Relaxed structures: SnS

In SnS, a fraction x of the S atoms was replaced by Te. Every composition used one cell of 16 atoms with 8 of these sites, and the atoms and the lattice relaxed.

SnS (Pnma), relaxed in r2SCAN+rVV10 (VASP):
{"group": "Pnma", "cell": {"a": 11.269, "b": 3.966, "c": 4.411}, "sites": [["S", "4c", 0.1506, 0.75, 0.5133], ["Sn", "4c", 0.12, 0.25, 0.122]]}

Sn8TeS7 (Cm), relaxed in rev-vdW-DF2 (VASP):
{"group": "Cm", "cell": {"a": 8.909, "b": 8.162, "c": 11.407, "beta": 90.17}, "sites": [["S", "2a", 0.1292, 0.5, 0.6481], ["S", "2a", 0.3678, 0.5, 0.1484], ["S", "2a", 0.3695, 0, 0.1441], ["S", "4b", 0.1174, 0.2498, 0.3476], ["S", "4b", 0.3868, 0.2523, 0.8536], ["Sn", "2a", 0.1895, 0.5, 0.8783], ["Sn", "2a", 0.1987, 0, 0.8994], ["Sn", "2a", 0.3136, 0, 0.3728], ["Sn", "2a", 0.3143, 0.5, 0.3773], ["Sn", "4b", 0.0641, 0.2493, 0.1202], ["Sn", "4b", 0.4213, 0.2333, 0.6224], ["Te", "2a", 0.1382, 0, 0.6439]]}

Sn8Te5S3 (Cm), relaxed in rev-vdW-DF2 (VASP):
{"group": "Cm", "cell": {"a": 9.302, "b": 8.624, "c": 11.921, "beta": 90.02}, "sites": [["S", "2a", 0.1287, 0.5, 0.8484], ["S", "2a", 0.3753, 0, 0.3496], ["S", "2a", 0.3767, 0.5, 0.3549], ["Sn", "2a", 0.0882, 0, 0.6046], ["Sn", "2a", 0.1015, 0.5, 0.6285], ["Sn", "2a", 0.3957, 0, 0.131], ["Sn", "2a", 0.4011, 0.5, 0.1373], ["Sn", "4b", 0.1988, 0.2491, 0.3847], ["Sn", "4b", 0.3158, 0.2698, 0.8865], ["Te", "2a", 0.1098, 0, 0.8511], ["Te", "4b", 0.1239, 0.2516, 0.1386], ["Te", "4b", 0.3729, 0.2443, 0.6375]]}

Sn4Te3S (Cmc21), relaxed in rev-vdW-DF2 (VASP):
{"group": "Cmc2_1", "cell": {"a": 8.768, "b": 9.287, "c": 12.033}, "sites": [["S", "4a", 0, 0.1236, 0.146], ["Sn", "4a", 0, 0.1544, 0.3633], ["Sn", "4a", 0, 0.3407, 0.892], ["Sn", "8b", 0.229, 0.0645, 0.6149], ["Te", "4a", 0, 0.3598, 0.6475], ["Te", "8b", 0.2464, 0.3798, 0.3607]]}

SnTe (Pnma), relaxed in r2SCAN+rVV10 (VASP):
{"group": "Pnma", "cell": {"a": 12.318, "b": 4.434, "c": 4.75}, "sites": [["Sn", "4c", 0.1207, 0.25, 0.0892], ["Te", "4c", 0.1423, 0.75, 0.5092]]}
